Hexagonal Tl2SbCl from first principles

This crystal was modelled from In2SbCl (P-6m2; itself made from InSe by substitution) by replacing In by Tl.

Structure relaxed by rev-vdW-DF2 in the program VASP.

Computing times, on virtual CPUs of a shared server
Method | k-points | One run
rev-vdW-DF2 (VASP) | 12×12×2 | 2.9 min on 2 CPUs
One run is the wall time to compute the 8-atom cell from scratch, at fixed geometry with those k-points, plus any analysis of its bands, orbitals and charges, which differs between methods.

A machine-learned potential finds that this structure, once disturbed, distorts and gains at least 84 meV per atom. The density of states is a broadened average over interpolated bands, and can be 20% or more from the value at the Fermi level itself.

Property | rev-vdW-DF2
Formation energy (eV/atom) | −0.257
Volume per atom (Å³) | 30.81
Density of states at E_F (states/eV per atom) | 0.43

It has no band gap in rev-vdW-DF2, and the states at the Fermi level are mainly Sb p and Tl p. Local-orbital LDA in the program CP2K disagrees on the volume per atom, giving 27.45 Å³.

The crystal is hexagonal (P-6m2). Its primitive cell in fractional coordinates:
a, b, c = 3.511, 3.511, 23.093 Å; α, β, γ = 90°, 90°, 120°
Cl 0 0 0.3314
Cl 0 0 0.6686
Tl 0 0 0.0781
Tl 0.3333 0.6667 0.5838
Tl 0.3333 0.6667 0.4162
Tl 0 0 0.9219
Sb 0.3333 0.6667 0.8056
Sb 0.3333 0.6667 0.1944